Relaxed structures: ThPdSn

In ThPdSn, one Th atom in 8 was replaced by Zr or La. All runs used one cell of 24 atoms, in which the atoms and the lattice relaxed.

Zr substituting for Th in ThPdSn (F-43m), 1 in 8, relaxed in r2SCAN:
{"group": "F-43m", "cell": {"a": 13.461}, "sites": [["Pd", "16e", 0.1253, 0.1253, 0.1253], ["Pd", "16e", 0.1298, 0.1298, 0.6298], ["Sn", "4a", 0, 0, 0], ["Sn", "4b", 0, 0, 0.5], ["Sn", "24g", 0.005, 0.25, 0.75], ["Th", "4c", 0.25, 0.25, 0.25], ["Th", "24f", 0, 0, 0.2501], ["Zr", "4d", 0.25, 0.25, 0.75]]}

Zr substituting for Th in ThPdSn (F-43m), 1 in 8, relaxed in PBEsol:
{"group": "F-43m", "cell": {"a": 13.332}, "sites": [["Pd", "16e", 0.1252, 0.1252, 0.1252], ["Pd", "16e", 0.1292, 0.1292, 0.6292], ["Sn", "4a", 0, 0, 0], ["Sn", "4b", 0, 0, 0.5], ["Sn", "24g", 0.0048, 0.25, 0.75], ["Th", "4c", 0.25, 0.25, 0.25], ["Th", "24f", 0, 0, 0.2502], ["Zr", "4d", 0.25, 0.25, 0.75]]}

La substituting for Th in ThPdSn (F-43m), 1 in 8, relaxed in r2SCAN:
{"group": "F-43m", "cell": {"a": 13.578}, "sites": [["La", "4d", 0.25, 0.25, 0.75], ["Pd", "16e", 0.1219, 0.1219, 0.6219], ["Pd", "16e", 0.125, 0.125, 0.125], ["Sn", "4a", 0, 0, 0], ["Sn", "4b", 0, 0, 0.5], ["Sn", "24g", 0.0001, 0.25, 0.25], ["Th", "4c", 0.25, 0.25, 0.25], ["Th", "24f", 0, 0, 0.2502]]}

La substituting for Th in ThPdSn (F-43m), 1 in 8, relaxed in PBEsol:
{"group": "F-43m", "cell": {"a": 13.432}, "sites": [["La", "4d", 0.25, 0.25, 0.75], ["Pd", "16e", 0.1224, 0.1224, 0.6224], ["Pd", "16e", 0.125, 0.125, 0.125], ["Sn", "4a", 0, 0, 0], ["Sn", "4b", 0, 0, 0.5], ["Sn", "24g", 0.0001, 0.25, 0.75], ["Th", "4c", 0.25, 0.25, 0.25], ["Th", "24f", 0, 0, 0.2503]]}
